Relaxed structures: HfWO5

Hydrostatic pressure was applied to HfWO5. The atoms and the lattice relaxed at each pressure.

HfWO5 (I4mm), at 9 GPa, relaxed in PBE (VASP):
{"group": "I4mm", "cell": {"a": 5.302, "c": 9.069}, "sites": [["Hf", "2a", 0, 0, 0.2087], ["O", "2a", 0, 0, 0.9959], ["O", "8c", 0.2398, 0.2398, 0.7492], ["W", "2a", 0, 0, 0.7984]]}
